Relaxed structures: GaAlN2

The amount of Si in GaAlN2 was varied, by putting it in place of one N atom (site 7 of 8) in cells of 48 and 16 atoms. In each cell the atoms and the lattice relaxed.

GaAlN2 (P3m1), relaxed in r2SCAN (VASP):
{"group": "P3m1", "cell": {"a": 3.146, "c": 20.364}, "sites": [["Al", "1a", 0, 0, 0.2523], ["Al", "1a", 0, 0, 0.5026], ["Al", "1a", 0, 0, 0.7458], ["Al", "1b", "1/3", "2/3", 0.6243], ["Ga", "1a", 0, 0, 0.9994], ["Ga", "1b", "1/3", "2/3", 0.1277], ["Ga", "1b", "1/3", "2/3", 0.3779], ["Ga", "1b", "1/3", "2/3", 0.8712], ["N", "1a", 0, 0, 0.0956], ["N", "1a", 0, 0, 0.3453], ["N", "1a", 0, 0, 0.5956], ["N", "1a", 0, 0, 0.8387], ["N", "1b", "1/3", "2/3", 0.2243], ["N", "1b", "1/3", "2/3", 0.4745], ["N", "1b", "1/3", "2/3", 0.7172], ["N", "1b", "1/3", "2/3", 0.9675]]}

GaAlN2 (P3m1), relaxed in PBEsol (VASP):
{"group": "P3m1", "cell": {"a": 3.147, "c": 20.362}, "sites": [["Al", "1a", 0, 0, 0.2521], ["Al", "1a", 0, 0, 0.5023], ["Al", "1a", 0, 0, 0.7462], ["Al", "1b", "1/3", "2/3", 0.6243], ["Ga", "1a", 0, 0, 0.9994], ["Ga", "1b", "1/3", "2/3", 0.1275], ["Ga", "1b", "1/3", "2/3", 0.3777], ["Ga", "1b", "1/3", "2/3", 0.8716], ["N", "1a", 0, 0, 0.0956], ["N", "1a", 0, 0, 0.3453], ["N", "1a", 0, 0, 0.5955], ["N", "1a", 0, 0, 0.8394], ["N", "1b", "1/3", "2/3", 0.2238], ["N", "1b", "1/3", "2/3", 0.474], ["N", "1b", "1/3", "2/3", 0.7175], ["N", "1b", "1/3", "2/3", 0.9677]]}

Si substituting for N (site 7 of 8) in GaAlN2 (P3m1), 4.17% Si, spin-polarized, relaxed in r2SCAN (VASP):
{"group": "P31m", "cell": {"a": 5.492, "c": 20.704}, "sites": [["Al", "1a", 0, 0, 0.6219], ["Al", "2b", "1/3", "2/3", 0.6206], ["Al", "3c", 0, 0.6609, 0.7403], ["Al", "3c", 0, 0.6671, 0.5017], ["Al", "3c", 0, 0.6687, 0.2562], ["Ga", "1a", 0, 0, 0.1293], ["Ga", "1a", 0, 0, 0.3796], ["Ga", "1a", 0, 0, 0.8546], ["Ga", "2b", "1/3", "2/3", 0.136], ["Ga", "2b", "1/3", "2/3", 0.3791], ["Ga", "2b", "1/3", "2/3", 0.8681], ["Ga", "3c", 0, 0.6282, 0.0077], ["N", "1a", 0, 0, 0.2265], ["N", "1a", 0, 0, 0.4742], ["N", "1a", 0, 0, 0.7142], ["N", "2b", "1/3", "2/3", 0.2301], ["N", "2b", "1/3", "2/3", 0.4742], ["N", "2b", "1/3", "2/3", 0.7115], ["N", "2b", "1/3", "2/3", 0.9673], ["N", "3c", 0, 0.6546, 0.8316], ["N", "3c", 0, 0.6569, 0.1027], ["N", "3c", 0, 0.6675, 0.5931], ["N", "3c", 0, 0.6676, 0.3476], ["Si", "1a", 0, 0, 0.9632]]}

Si substituting for N (site 7 of 8) in GaAlN2 (P3m1), 4.17% Si, spin-polarized, relaxed in PBEsol (VASP):
{"group": "P31m", "cell": {"a": 5.492, "c": 20.698}, "sites": [["Al", "1a", 0, 0, 0.6219], ["Al", "2b", "1/3", "2/3", 0.6205], ["Al", "3c", 0, 0.6608, 0.7406], ["Al", "3c", 0, 0.6671, 0.5013], ["Al", "3c", 0, 0.669, 0.256], ["Ga", "1a", 0, 0, 0.1288], ["Ga", "1a", 0, 0, 0.3795], ["Ga", "1a", 0, 0, 0.8545], ["Ga", "2b", "1/3", "2/3", 0.136], ["Ga", "2b", "1/3", "2/3", 0.3789], ["Ga", "2b", "1/3", "2/3", 0.8686], ["Ga", "3c", 0, 0.627, 0.008], ["N", "1a", 0, 0, 0.2259], ["N", "1a", 0, 0, 0.4739], ["N", "1a", 0, 0, 0.7144], ["N", "2b", "1/3", "2/3", 0.2299], ["N", "2b", "1/3", "2/3", 0.4738], ["N", "2b", "1/3", "2/3", 0.7117], ["N", "2b", "1/3", "2/3", 0.9674], ["N", "3c", 0, 0.6543, 0.8322], ["N", "3c", 0, 0.6567, 0.1028], ["N", "3c", 0, 0.6676, 0.593], ["N", "3c", 0, 0.6677, 0.3477], ["Si", "1a", 0, 0, 0.9633]]}

Si substituting for N (site 7 of 8) in GaAlN2 (P3m1), 12.5% Si, relaxed in r2SCAN (VASP):
16
Lattice="3.157 0 0 -1.5785 2.7341 0 0 0 21.8087" pbc="T T T"
Ga 1.579 0.911 0.653
N 1.579 0.911 2.609
Ga 0 0 3.267
N 0 0 5.236
Al 1.579 0.911 5.81
N 1.579 0.911 7.701
Ga 0 0 8.367
N 0 0 10.332
Al 1.579 0.911 10.905
N 1.579 0.911 12.796
Al 0 0 13.38
N 0 0 15.27
Al 1.579 0.911 15.852
N 1.579 0.911 17.747
Ga 0 0 18.426
Si 0 0 20.885

Si substituting for N (site 7 of 8) in GaAlN2 (P3m1), 12.5% Si, relaxed in PBEsol (VASP):
16
Lattice="3.1555 0 0 -1.5777 2.7327 0 0 0 21.8266" pbc="T T T"
Ga 1.578 0.911 0.665
N 1.578 0.911 2.617
Ga 0 0 3.272
N 0 0 5.235
Al 1.578 0.911 5.814
N 1.578 0.911 7.711
Ga 0 0 8.37
N 0 0 10.33
Al 1.578 0.911 10.906
N 1.578 0.911 12.803
Al 0 0 13.388
N 0 0 15.285
Al 1.578 0.911 15.868
N 1.578 0.911 17.771
Ga 0 0 18.442
Si 0 0 20.895
